Relaxed structures from a DFT study of S on O's site in LiNbO3 (R3c)

They can include metastable forms and reference structures, such as a clean host or a free molecule. Learned potentials proposed many of the starting structures, and made any amorphous part.

A periodic cell (Li38Nb38O113S, charge +2), relaxed in r2SCAN:
190
Lattice="7.7065 10.3818 4.6279 12.8441 -1.4831 -4.6279 -5.1376 11.8649 -4.6279" pbc="T T T"
O 8.505 8.853 -7.786
O 6.15 10.3 -7.843
O 8.626 11.588 -7.737
Li 8.04 13.326 -7.126
Li 10.408 8.834 -6.988
Li 5.095 8.843 -6.923
Nb 7.854 10.078 -6.457
Nb 2.529 10.367 -6.255
Nb 10.276 5.938 -6.241
Nb 10.291 14.85 -6.224
S 6.494 12.047 -5.783
O 12.148 3.002 -5.354
O 9.273 4.574 -5.366
O 4.48 7.456 -5.36
O 9.575 7.484 -5.389
O 1.55 9.002 -5.366
O 6.734 9.012 -5.379
O 11.836 9.011 -5.367
O 4.18 10.118 -5.359
O 9.37 10.222 -5.365
O 9.229 13.496 -5.398
O 11.955 14.639 -5.355
O 9.59 16.379 -5.352
O 11.857 17.9 -5.362
O 6.822 5.724 -5.336
O 11.929 5.746 -5.334
O -0.894 10.205 -5.347
O 1.898 11.922 -5.348
O 12.152 11.916 -5.339
O 4.086 13.525 -5.329
O 6.77 14.797 -5.254
Li 10.257 3.044 -4.719
Li 2.58 7.409 -4.623
Li 7.709 7.377 -4.584
Li 12.844 7.416 -4.618
Li 0.002 11.841 -4.615
Li 10.221 11.893 -4.645
Li 12.799 16.27 -4.601
Li 7.708 16.402 -4.607
Li 4.711 11.757 -4.462
Nb 10.23 -0.263 -4.062
Nb 15.37 17.64 -4.024
Nb 7.732 4.423 -3.907
Nb 12.855 4.442 -3.937
Nb 0.021 8.901 -3.913
Nb 5.131 8.883 -3.925
Nb 10.275 8.894 -3.92
Nb -2.517 13.317 -3.947
Nb 12.848 13.318 -3.897
Nb 2.507 13.373 -3.92
Nb 7.698 13.468 -3.892
Nb 10.265 17.785 -3.908
O 8.772 3.042 -3.065
O 3.559 3.077 -3.053
O 13.885 3.103 -3.079
O 11.17 4.129 -3.06
O 6.143 7.532 -3.059
O 11.258 7.527 -3.054
O 8.59 8.708 -3.059
O 10.942 10.437 -3.052
O 5.783 10.481 -3.101
O -1.557 11.954 -3.051
O 8.656 12.011 -3.118
O 0.986 16.422 -3.059
O 16.401 16.391 -3.069
O 10.949 19.343 -3.067
O 8.647 -0.192 -3.025
O 5.83 1.539 -3.046
O 6.048 4.255 -3.038
O 3.253 5.977 -3.04
O 8.408 5.962 -3.033
O 13.494 5.974 -3.038
O 0.995 7.53 -3.041
O -1.67 8.691 -3.048
O 3.465 8.707 -3.037
O 13.735 8.707 -3.044
O 0.691 10.441 -3.031
O 16.115 10.423 -3.01
O 3.506 12.024 -3.013
O 13.849 11.984 -3.014
O 16.323 13.148 -3.009
O 0.849 13.191 -3.031
O 6.049 13.216 -2.989
O 11.154 13.175 -3.048
O -1.907 14.865 -3.035
O 3.254 14.908 -3.035
O 13.533 14.877 -3.04
O 8.435 14.955 -3.025
O 11.277 16.438 -3.037
O 6.125 16.464 -3.017
O 3.46 17.625 -3.034
O 8.591 17.637 -3.034
O 13.757 17.603 -3.046
O 11.247 1.08 -2.507
Li 7.689 10.396 -2.355
Li 7.746 1.472 -2.313
Li 0.003 5.928 -2.315
Li 5.147 5.935 -2.329
Li 10.287 5.938 -2.307
Li 15.384 5.935 -2.304
Li 2.575 10.384 -2.29
Li 12.844 10.381 -2.308
Li -0.031 14.837 -2.278
Li 5.149 14.85 -2.286
Li 10.295 14.843 -2.283
Li 15.416 14.792 -2.277
Li 7.703 19.287 -2.3
Nb 0.016 2.967 -1.614
Nb 5.131 2.952 -1.638
Nb 2.565 7.414 -1.603
Nb 7.708 7.422 -1.604
Nb 12.83 7.419 -1.607
Nb 15.459 11.841 -1.569
Nb 0.003 11.866 -1.586
Nb 5.139 11.884 -1.598
Nb 10.257 11.873 -1.63
Nb 2.592 16.249 -1.63
Nb 7.703 16.339 -1.577
Nb 12.861 16.283 -1.595
Nb 5.145 20.743 -1.608
Nb 10.247 3.035 -1.541
O 1.895 0.051 -0.767
O 17.257 8.902 -0.76
O 9.258 10.512 -0.761
O 1.842 17.833 -0.76
O 4.15 19.36 -0.774
O 1.689 20.554 -0.777
O 4.151 1.58 -0.748
O 1.671 2.778 -0.725
O 6.785 2.807 -0.716
O 4.435 4.499 -0.738
O 9.543 4.541 -0.71
O 1.555 6.042 -0.741
O 6.707 6.05 -0.746
O 11.814 6.056 -0.747
O 4.24 7.229 -0.734
O 14.503 7.212 -0.74
O 9.373 7.256 -0.715
O 1.883 8.951 -0.724
O 7.005 8.957 -0.74
O 12.156 8.965 -0.74
O 4.136 10.515 -0.734
O 14.429 10.494 -0.726
O 19.545 10.519 -0.704
O 1.67 11.691 -0.702
O 6.807 11.689 -0.732
O 11.928 11.684 -0.738
O 4.447 13.415 -0.716
O 9.576 13.409 -0.744
O 14.754 13.381 -0.712
O 1.578 14.942 -0.719
O 11.848 14.937 -0.73
O 6.714 14.964 -0.719
O 4.237 16.139 -0.714
O 9.383 16.148 -0.709
O 7.012 17.872 -0.717
O 17.127 11.683 -0.635
Li 2.544 4.441 0.007
Li 7.681 4.481 0.017
Li 15.334 8.846 -0.015
Li 5.125 8.902 -0.039
Li 10.27 8.921 -0.004
Li 2.577 13.343 0.047
Li 7.703 13.347 0.004
Li 12.85 13.34 -0.009
Li 5.166 17.794 0.013
Nb 5.119 5.873 0.663
Nb 10.278 5.962 0.733
Nb 2.573 10.377 0.716
Nb 7.708 10.373 0.695
Nb 12.827 10.392 0.695
Nb 5.146 14.821 0.723
Nb 10.27 14.831 0.707
O 3.468 5.757 1.593
O 5.837 7.455 1.552
O 10.989 7.495 1.576
O 3.56 8.996 1.566
O 8.71 9.017 1.561
O 13.835 9.022 1.569
O 6.034 10.197 1.584
O 11.168 10.202 1.574
O 8.38 11.913 1.589
O 6.134 13.453 1.582
O 8.593 14.643 1.589
O 5.827 16.36 1.6
Li 5.171 11.847 2.248
Li 7.74 7.409 2.258
Li 10.268 11.844 2.298
Nb 5.178 8.764 2.929
Li 7.73 10.367 4.496

A periodic cell (Li38Nb38O113S, charge +4), relaxed in r2SCAN:
190
Lattice="7.7065 10.3818 4.6279 12.8441 -1.4831 -4.6279 -5.1376 11.8649 -4.6279" pbc="T T T"
O 8.503 8.886 -7.751
O 8.597 11.633 -7.712
O 5.978 10.568 -7.521
Li 7.945 13.385 -7.105
Li 10.467 8.823 -6.979
Li 5.063 8.839 -6.893
Nb 8.015 10.145 -6.428
S 6.036 11.741 -6.419
Nb 2.532 10.399 -6.259
Nb 10.244 14.843 -6.254
Nb 10.281 5.969 -6.249
O 9.258 4.613 -5.378
O 4.508 7.496 -5.366
O 9.591 7.52 -5.391
O 1.549 9.029 -5.374
O 11.871 9.007 -5.357
O 6.772 9.181 -5.363
O 1.882 11.948 -5.365
O 12.153 11.935 -5.353
O 9.185 13.425 -5.427
O 4.101 13.514 -5.35
O 6.798 14.552 -5.352
O 11.935 14.647 -5.368
O 11.844 17.909 -5.379
O 12.138 2.997 -5.341
O 11.933 5.748 -5.331
O 6.829 5.756 -5.333
O -0.895 10.223 -5.341
O 4.163 10.153 -5.328
O 9.49 10.26 -5.334
O 9.572 16.34 -5.337
Li 10.265 3.132 -4.729
Li 2.596 7.434 -4.622
Li 7.721 7.429 -4.589
Li 12.864 7.422 -4.632
Li 0 11.854 -4.611
Li 10.278 11.9 -4.604
Li 12.794 16.304 -4.627
Li 7.683 16.374 -4.627
Li 4.82 11.845 -4.411
Nb 12.862 4.469 -3.951
Nb -2.506 13.336 -3.954
Nb 12.796 13.405 -3.963
Nb 15.362 17.662 -4.03
Nb 7.731 4.454 -3.919
Nb 0.041 8.92 -3.912
Nb 5.146 8.903 -3.92
Nb 10.315 8.885 -3.894
Nb 2.51 13.37 -3.923
Nb 7.786 13.491 -3.865
Nb 10.273 17.797 -3.904
O 8.625 -0.155 -3.073
O 8.779 3.051 -3.081
O 13.894 3.104 -3.086
O 6.172 7.55 -3.074
O -1.657 8.692 -3.055
O 8.625 8.71 -3.053
O 5.805 10.486 -3.089
O -1.569 11.971 -3.05
O 8.689 11.99 -3.114
O 13.793 11.978 -3.061
O 6.06 13.134 -3.14
O 11.154 13.196 -3.057
O 16.298 13.174 -3.076
O 13.539 14.899 -3.055
O 0.99 16.438 -3.061
O 6.166 16.437 -3.059
O 16.404 16.433 -3.065
O 10.945 19.355 -3.062
O 5.828 1.556 -3.045
O 3.562 3.098 -3.043
O 11.195 4.14 -3.044
O 6.055 4.27 -3.038
O 3.261 5.993 -3.031
O 8.416 5.967 -3.028
O 13.52 5.974 -3.033
O 11.285 7.505 -3.044
O 1.011 7.551 -3.036
O 3.489 8.72 -3.022
O 13.741 8.708 -3.035
O 10.967 10.435 -3.029
O 16.097 10.445 -3.043
O 0.691 10.464 -3.035
O 3.516 12.029 -3.029
O 0.856 13.197 -3.036
O -1.899 14.873 -3.038
O 3.252 14.911 -3.043
O 8.479 14.933 -2.982
O 11.296 16.45 -3.044
O 3.478 17.619 -3.048
O 8.601 17.627 -3.029
O 13.759 17.649 -3.036
O 11.155 1.137 -2.775
Li 7.71 10.388 -2.366
Li 7.724 1.492 -2.316
Li 0.009 5.945 -2.324
Li 10.299 5.936 -2.3
Li 5.161 5.955 -2.345
Li 15.399 5.952 -2.308
Li 12.805 10.348 -2.315
Li 2.588 10.397 -2.294
Li -0.019 14.843 -2.308
Li 5.168 14.816 -2.341
Li 15.442 14.839 -2.295
Li 7.722 19.307 -2.306
Li 10.334 14.87 -2.231
Nb 15.251 11.908 -1.735
Nb -0.008 2.971 -1.616
Nb 5.145 2.967 -1.64
Nb 10.23 3.028 -1.571
Nb 2.581 7.423 -1.604
Nb 7.721 7.423 -1.601
Nb 12.838 7.415 -1.603
Nb 0.011 11.876 -1.58
Nb 5.161 11.88 -1.613
Nb 10.264 11.879 -1.617
Nb 2.605 16.266 -1.643
Nb 12.87 16.307 -1.596
Nb 7.699 16.38 -1.557
Nb 5.155 20.768 -1.604
O 1.899 0.072 -0.756
O 17.184 8.911 -0.792
O 17.079 11.825 -0.758
O 4.483 13.441 -0.772
O 1.85 17.868 -0.773
O 4.125 19.405 -0.77
O 4.146 1.607 -0.735
O 1.642 2.776 -0.715
O 6.798 2.822 -0.727
O 4.436 4.509 -0.732
O 9.578 4.518 -0.704
O 11.828 6.042 -0.746
O 1.56 6.054 -0.739
O 6.709 6.065 -0.739
O 4.247 7.24 -0.714
O 9.39 7.236 -0.714
O 14.513 7.191 -0.74
O 1.896 8.964 -0.729
O 7.026 8.965 -0.749
O 12.177 8.963 -0.732
O 4.157 10.535 -0.73
O 9.277 10.515 -0.748
O 14.444 10.521 -0.738
O 19.51 10.486 -0.708
O 1.679 11.703 -0.712
O 6.818 11.707 -0.726
O 11.947 11.696 -0.74
O 9.596 13.415 -0.729
O 14.723 13.417 -0.742
O 1.575 14.967 -0.736
O 6.72 14.977 -0.737
O 11.852 14.972 -0.722
O 4.244 16.173 -0.723
O 9.381 16.166 -0.695
O 6.999 17.897 -0.715
O 1.638 20.648 -0.69
Li 5.138 8.92 -0.062
Li 2.603 13.362 -0.076
Li 2.53 4.439 -0.019
Li 7.694 4.489 0.013
Li 15.271 8.822 -0.001
Li 10.279 8.913 -0.007
Li 7.704 13.364 0.015
Li 12.826 13.369 0.013
Li 5.153 17.844 0.013
Nb 17.7 10.368 0.237
Nb 5.108 5.865 0.655
Nb 10.305 5.966 0.736
Nb 2.564 10.378 0.705
Nb 7.727 10.375 0.689
Nb 12.824 10.41 0.696
Nb 10.266 14.849 0.72
Nb 5.145 14.857 0.699
O 3.47 5.751 1.613
O 5.855 7.447 1.58
O 10.996 7.493 1.591
O 3.57 9.013 1.564
O 8.718 9.021 1.565
O 13.839 9.039 1.555
O 6.038 10.179 1.567
O 11.169 10.215 1.579
O 8.373 11.913 1.599
O 6.136 13.479 1.562
O 8.594 14.644 1.612
O 5.825 16.37 1.608
Li 5.16 11.855 1.9
Li 7.782 7.395 2.232
Li 10.26 11.868 2.297
Nb 5.193 8.747 2.901
Li 7.758 10.418 4.435

A periodic cell (Li38Nb38O113S, charge -1, atomic moments summing to 0.9 μB), relaxed in r2SCAN:
190
Lattice="7.7065 10.3818 4.6279 12.8441 -1.4831 -4.6279 -5.1376 11.8649 -4.6279" pbc="T T T"
O 8.476 8.883 -7.784
O 6.134 10.42 -7.782
O 8.63 11.616 -7.729
Li 7.773 13.312 -7.133
Li 5.124 8.884 -6.959
Li 10.342 8.858 -6.936
Nb 7.785 10.149 -6.356
Nb 2.543 10.371 -6.262
Nb 10.263 5.921 -6.233
Nb 10.264 14.831 -6.231
S 6.712 11.989 -5.469
O 12.168 3.022 -5.363
O 6.814 5.746 -5.368
O 11.952 5.747 -5.359
O 4.436 7.446 -5.359
O 9.588 7.455 -5.358
O 6.718 8.911 -5.384
O 1.563 9.016 -5.364
O 11.877 9.002 -5.355
O 4.202 10.131 -5.362
O -0.893 10.207 -5.362
O 12.152 11.912 -5.356
O 11.954 14.647 -5.371
O 9.593 16.388 -5.369
O 11.853 17.922 -5.367
O 9.284 4.552 -5.35
O 9.438 10.165 -5.341
O 1.906 11.919 -5.349
O 4.091 13.523 -5.347
O 9.294 13.502 -5.308
O 6.799 14.787 -5.266
Li 10.276 2.945 -4.607
Li 2.575 7.429 -4.607
Li 7.719 7.371 -4.596
Li 12.844 7.41 -4.61
Li 10.251 11.85 -4.619
Li 0.009 11.85 -4.62
Li 12.818 16.309 -4.627
Li 7.728 16.371 -4.586
Li 4.722 11.78 -4.538
Nb 15.407 17.717 -3.985
Nb 10.296 -0.025 -3.924
Nb 7.711 4.434 -3.913
Nb 12.839 4.463 -3.926
Nb 0.001 8.889 -3.924
Nb 5.15 8.876 -3.931
Nb 10.262 8.931 -3.933
Nb -2.543 13.324 -3.936
Nb 12.833 13.339 -3.924
Nb 2.529 13.391 -3.924
Nb 10.263 17.808 -3.933
Nb 7.746 13.393 -3.816
O 10.94 1.595 -3.128
O 3.56 3.073 -3.053
O 13.844 3.086 -3.057
O 13.54 5.989 -3.053
O 3.463 8.699 -3.055
O 13.742 8.729 -3.05
O 0.692 10.443 -3.054
O -1.559 11.96 -3.054
O 13.529 14.882 -3.058
O 0.987 16.426 -3.052
O 11.269 16.447 -3.058
O 16.413 16.39 -3.053
O 3.451 17.62 -3.058
O 13.749 17.609 -3.055
O 10.962 19.35 -3.066
O 8.618 -0.178 -3.036
O 5.839 1.539 -3.036
O 8.683 3.094 -3.034
O 6.017 4.27 -3.047
O 11.17 4.282 -3.04
O 3.261 5.977 -3.03
O 8.387 5.99 -3.049
O 0.995 7.534 -3.042
O 6.122 7.516 -3.038
O 11.283 7.538 -3.041
O -1.673 8.706 -3.043
O 8.584 8.712 -3.05
O 5.771 10.426 -3.027
O 10.978 10.45 -3.017
O 16.096 10.443 -3.049
O 3.547 12.026 -3.032
O 8.722 11.977 -3.018
O 13.834 11.982 -3.05
O 0.866 13.191 -3.045
O 11.17 13.18 -3.034
O 16.299 13.178 -3.037
O -1.899 14.877 -3.037
O 3.263 14.908 -3.043
O 8.444 15.004 -3.024
O 6.124 16.459 -3.012
O 8.598 17.666 -3.039
O 6.089 13.248 -2.894
Li 7.731 1.487 -2.297
Li 0.01 5.931 -2.3
Li 5.141 5.928 -2.299
Li 10.276 5.94 -2.31
Li 15.414 5.936 -2.305
Li 2.587 10.382 -2.323
Li 7.697 10.38 -2.339
Li 12.853 10.382 -2.301
Li -0.023 14.838 -2.295
Li 15.406 14.818 -2.291
Li 5.143 14.857 -2.272
Li 10.299 14.854 -2.289
Li 7.69 19.285 -2.305
Nb 0.012 2.969 -1.614
Nb 5.122 2.974 -1.621
Nb 10.327 2.962 -1.584
Nb 2.574 7.418 -1.607
Nb 7.712 7.416 -1.609
Nb 12.821 7.427 -1.624
Nb 17.981 7.415 -1.617
Nb 0.004 11.852 -1.603
Nb 5.142 11.885 -1.593
Nb 10.289 11.859 -1.593
Nb 15.415 11.862 -1.605
Nb 2.572 16.29 -1.622
Nb 7.726 16.323 -1.594
Nb 12.851 16.311 -1.617
Nb 5.141 20.739 -1.619
O 1.893 0.045 -0.764
O 17.294 8.968 -0.752
O 1.857 17.842 -0.762
O 4.155 19.353 -0.772
O 1.682 20.562 -0.766
O 4.153 1.587 -0.75
O 1.683 2.787 -0.732
O 6.788 2.81 -0.714
O 4.436 4.508 -0.737
O 9.591 4.526 -0.75
O 6.71 6.049 -0.738
O 1.578 6.053 -0.736
O 11.852 6.063 -0.725
O 4.249 7.241 -0.731
O 14.516 7.24 -0.748
O 9.381 7.251 -0.733
O 1.883 8.959 -0.734
O 7.021 8.959 -0.736
O 12.164 8.97 -0.732
O 4.14 10.508 -0.73
O 9.297 10.5 -0.717
O 14.425 10.495 -0.731
O 19.566 10.504 -0.746
O 1.683 11.698 -0.733
O 6.817 11.679 -0.72
O 11.974 11.702 -0.716
O 17.084 11.676 -0.747
O 4.435 13.411 -0.704
O 9.588 13.415 -0.735
O 14.723 13.404 -0.73
O 1.578 14.943 -0.738
O 11.849 14.945 -0.742
O 6.72 14.975 -0.708
O 4.241 16.138 -0.728
O 9.397 16.163 -0.7
O 7.024 17.881 -0.727
Li 2.56 4.452 0.016
Li 7.715 4.47 -0.014
Li 5.137 8.904 0
Li 10.283 8.893 0.01
Li 15.416 8.895 -0.011
Li 2.565 13.347 0.023
Li 7.709 13.352 0.013
Li 12.851 13.359 0.007
Li 5.16 17.785 0.011
Nb 5.137 5.931 0.703
Nb 10.272 5.92 0.699
Nb 2.573 10.383 0.701
Nb 7.707 10.378 0.705
Nb 12.843 10.394 0.703
Nb 5.136 14.829 0.72
Nb 10.281 14.834 0.701
O 3.464 5.757 1.581
O 5.821 7.474 1.57
O 10.962 7.481 1.559
O 3.562 9.015 1.572
O 8.696 9.011 1.574
O 13.833 9.015 1.578
O 6.029 10.206 1.577
O 11.172 10.201 1.574
O 8.397 11.92 1.578
O 6.131 13.462 1.58
O 8.603 14.651 1.579
O 5.834 16.364 1.59
Li 7.701 7.415 2.289
Li 5.136 11.864 2.326
Li 10.274 11.85 2.315
Li 7.707 10.36 4.573

A periodic cell (Li38Nb38O113S, charge +1, atomic moments summing to 0.7 μB), relaxed in r2SCAN:
190
Lattice="7.7065 10.3818 4.6279 12.8441 -1.4831 -4.6279 -5.1376 11.8649 -4.6279" pbc="T T T"
O 8.53 8.846 -7.808
O 6.174 10.388 -7.786
O 8.606 11.626 -7.679
Li 7.828 13.354 -7.115
Li 10.418 8.823 -6.974
Li 5.109 8.882 -6.948
Nb 7.879 10.047 -6.45
Nb 2.53 10.361 -6.264
Nb 10.28 5.917 -6.232
Nb 10.27 14.835 -6.223
O 9.291 4.563 -5.35
O 6.832 5.738 -5.358
O 4.475 7.453 -5.351
O 9.588 7.473 -5.383
O 1.556 9.003 -5.359
O 6.755 8.957 -5.396
O 11.851 9.004 -5.362
O 4.192 10.107 -5.372
O 9.41 10.193 -5.379
S 6.653 11.863 -5.4
O 11.947 14.636 -5.359
O 9.591 16.384 -5.356
O 11.855 17.911 -5.36
O 12.16 3.016 -5.348
O 11.951 5.751 -5.348
O -0.898 10.206 -5.349
O 1.904 11.912 -5.338
O 12.149 11.915 -5.34
O 4.093 13.509 -5.338
O 9.251 13.494 -5.343
O 6.805 14.709 -5.279
Li 10.28 2.959 -4.606
Li 2.583 7.42 -4.608
Li 7.727 7.37 -4.58
Li 12.857 7.412 -4.616
Li -0.005 11.851 -4.616
Li 10.234 11.872 -4.627
Li 12.799 16.288 -4.625
Li 7.718 16.375 -4.601
Li 4.624 11.762 -4.536
Nb 15.376 17.647 -4.031
Nb 10.307 -0.056 -3.912
Nb 7.718 4.43 -3.906
Nb 12.842 4.454 -3.917
Nb 0.019 8.902 -3.911
Nb 5.134 8.877 -3.93
Nb 10.287 8.882 -3.911
Nb -2.551 13.326 -3.929
Nb 12.843 13.332 -3.908
Nb 2.5 13.386 -3.922
Nb 10.275 17.792 -3.914
Nb 7.75 13.472 -3.813
O 13.858 3.094 -3.055
O 6.14 7.534 -3.051
O 8.601 8.715 -3.06
O 13.736 8.718 -3.05
O 5.793 10.475 -3.093
O 13.538 14.887 -3.053
O 0.993 16.421 -3.052
O 16.403 16.395 -3.065
O 13.765 17.615 -3.051
O 10.961 19.342 -3.06
O 8.633 -0.196 -3.026
O 5.828 1.533 -3.035
O 11.019 1.473 -2.978
O 3.561 3.078 -3.043
O 8.727 3.073 -3.043
O 11.174 4.243 -3.033
O 6.036 4.262 -3.038
O 3.267 5.986 -3.032
O 8.398 5.981 -3.043
O 13.529 5.99 -3.042
O 1.005 7.538 -3.035
O 11.267 7.52 -3.048
O -1.664 8.688 -3.047
O 3.478 8.717 -3.035
O 10.951 10.434 -3.045
O 16.104 10.436 -3.034
O 0.689 10.451 -3.037
O -1.568 11.963 -3.046
O 3.523 12.035 -3.021
O 8.693 12.01 -3.049
O 13.841 11.984 -3.033
O 0.849 13.196 -3.031
O 11.167 13.174 -3.035
O 16.311 13.167 -3.027
O -1.909 14.868 -3.028
O 3.265 14.904 -3.041
O 8.488 15.004 -3.01
O 11.288 16.442 -3.04
O 6.15 16.453 -3.024
O 3.464 17.615 -3.047
O 8.604 17.659 -3.028
O 6.093 13.264 -2.919
Li 7.729 1.479 -2.298
Li 0.006 5.934 -2.3
Li 5.15 5.932 -2.299
Li 10.28 5.921 -2.295
Li 15.417 5.929 -2.303
Li 2.575 10.394 -2.299
Li 7.704 10.388 -2.338
Li 12.85 10.38 -2.304
Li -0.033 14.847 -2.285
Li 15.413 14.802 -2.282
Li 5.149 14.868 -2.273
Li 10.325 14.854 -2.267
Li 7.691 19.288 -2.302
Nb 0.008 2.967 -1.605
Nb 5.115 2.97 -1.615
Nb 10.287 2.966 -1.577
Nb 2.573 7.41 -1.592
Nb 7.712 7.415 -1.602
Nb 12.854 7.421 -1.601
Nb 17.984 7.399 -1.614
Nb -0.001 11.865 -1.588
Nb 5.143 11.886 -1.601
Nb 10.277 11.868 -1.602
Nb 15.439 11.85 -1.586
Nb 2.587 16.255 -1.639
Nb 12.866 16.293 -1.603
Nb 7.72 16.351 -1.568
Nb 5.14 20.743 -1.61
O 1.848 17.831 -0.761
O 4.151 19.348 -0.784
O 1.69 20.552 -0.762
O 1.887 0.044 -0.746
O 4.142 1.591 -0.729
O 1.673 2.778 -0.715
O 6.794 2.801 -0.715
O 4.442 4.503 -0.729
O 9.595 4.514 -0.728
O 1.573 6.048 -0.728
O 6.712 6.054 -0.736
O 11.851 6.06 -0.732
O 4.251 7.234 -0.726
O 9.385 7.242 -0.728
O 14.527 7.239 -0.733
O 1.892 8.959 -0.729
O 7.022 8.961 -0.743
O 12.16 8.964 -0.74
O 17.304 8.951 -0.742
O 4.147 10.517 -0.732
O 9.284 10.505 -0.741
O 14.427 10.495 -0.725
O 19.561 10.5 -0.742
O 1.673 11.695 -0.721
O 6.812 11.684 -0.73
O 11.954 11.69 -0.727
O 17.105 11.672 -0.696
O 4.449 13.415 -0.711
O 9.593 13.413 -0.728
O 14.744 13.396 -0.72
O 1.58 14.941 -0.731
O 11.858 14.944 -0.728
O 6.73 14.981 -0.707
O 4.24 16.139 -0.724
O 9.398 16.162 -0.693
O 7.015 17.886 -0.72
Li 2.56 4.445 0.024
Li 7.709 4.474 -0.008
Li 5.14 8.901 0.002
Li 10.278 8.901 0.006
Li 15.423 8.893 -0.002
Li 2.573 13.344 0.037
Li 7.709 13.35 0.017
Li 12.857 13.347 0.01
Li 5.163 17.792 0.014
Nb 5.137 5.926 0.71
Nb 10.283 5.934 0.714
Nb 2.575 10.38 0.71
Nb 7.707 10.38 0.702
Nb 12.838 10.389 0.705
Nb 5.14 14.824 0.723
Nb 10.275 14.839 0.719
O 3.467 5.748 1.594
O 5.826 7.468 1.574
O 10.97 7.482 1.57
O 3.565 9.013 1.578
O 8.706 9.021 1.57
O 13.833 9.01 1.578
O 6.035 10.198 1.581
O 11.171 10.198 1.582
O 8.392 11.922 1.581
O 6.135 13.462 1.584
O 8.602 14.655 1.594
O 5.828 16.367 1.596
Li 7.714 7.419 2.266
Li 5.149 11.856 2.329
Li 10.269 11.85 2.319
Li 7.699 10.363 4.502
